Trigonal Mg5Be2Se3Te4 from first principles

This crystal was built from Cd5Zn2Se3Te4 (R3m; itself made from CdTe by substitution) by replacing Cd by Mg, then replacing Zn by Be.

How was it computed?
We optimised the atoms and lattice with plane-wave HSE06 in VASP, keeping the symmetry. For comparison we relaxed it with r2SCAN (VASP) and the machine-learned potential PET-OMat-S+D3(BJ).

Computing times, on virtual CPUs of a shared Intel Xeon server
Method | k-points | One run
HSE06 (VASP) | 3×3×3 | 3.1 min on 16 CPUs
r2SCAN (VASP) | 6×6×6 | 2.4 min on 12 CPUs
r2SCAN-L (VASP) | 6×6×6 | 14 min on 2 CPUs
PET-OMat-S+D3(BJ) | n/a | under 1 s on 1 CPU
One run is the wall time to compute the 14-atom cell from scratch, at fixed geometry with those k-points, plus any analysis of its bands, orbitals and charges, which differs between methods. Semilocal runs correct the energies, forces and stresses of HSE06 (VASP) for a coarse k-mesh, and a single run's time leaves them out.

Spin-orbit coupling is left out of the properties listed below, though the crystal holds Te. The HSE06 k-mesh is coarse, which can put its gap about 0.1 eV off.

Where are the atoms?
Trigonal, R3m (No. 160, hexagonal axes), with a = 4.227 Å, c = 73.665 Å
Be 3a (0, 0, 0.4261), 3a (0, 0, 0.5771)
Se 3a (0, 0, 0.0331), 3a (0, 0, 0.6072), 3a (0, 0, 0.3200)
Mg 3a (0, 0, 0.9983), 3a (0, 0, 0.7114), 3a (0, 0, 0.1417), 3a (0, 0, 0.8620), 3a (0, 0, 0.2852)
Te 3a (0, 0, 0.7494), 3a (0, 0, 0.4592), 3a (0, 0, 0.1793), 3a (0, 0, 0.8999)

What does the calculation predict?
Band gap (eV): HSE06 gives 2.55, r2SCAN gives 2.28
Formation energy (eV/atom): HSE06 gives −0.993, r2SCAN gives −1.016, PET-OMat-S+D3(BJ) gives −0.797
Volume per atom (Å³): HSE06 gives 27.14, r2SCAN gives 27.26, PET-OMat-S+D3(BJ) gives 26.60
Bulk modulus (GPa): PET-OMat-S+D3(BJ) gives 47

In HSE06 the gap is direct; the valence edge is mainly Te p; the conduction edge is mainly Se s and Mg s. PBEsol in the program VASP disagrees on the band gap, giving 1.58 eV.

What is known of its stability?
At 0 K, PET-OMat-S+D3(BJ) finds no imaginary vibration in a supercell of 56 atoms.